Relaxed structures: YAuH2O4

In YAuH2O4, every Y atom was replaced by Ga or In. Each began in the structure of YAuH2O4, and the atoms and the lattice relaxed within its symmetry.

InAuH2O4 (Pm), held on the lattice of YAuH2O4, relaxed in PBE (VASP):
{"group": "Pm", "cell": {"a": 4.671, "b": 3.678, "c": 5.201, "beta": 94.26}, "sites": [["Au", "1a", 0.7232, 0, 0.9943], ["H", "1a", 0.8132, 0, 0.4689], ["H", "1b", 0.1853, 0.5, 0.9552], ["In", "1b", 0.2818, 0.5, 0.4916], ["O", "1a", 0.5151, 0, 0.6366], ["O", "1a", 0.9708, 0, 0.3434], ["O", "1b", 0.0154, 0.5, 0.8211], ["O", "1b", 0.4952, 0.5, 0.1344]]}
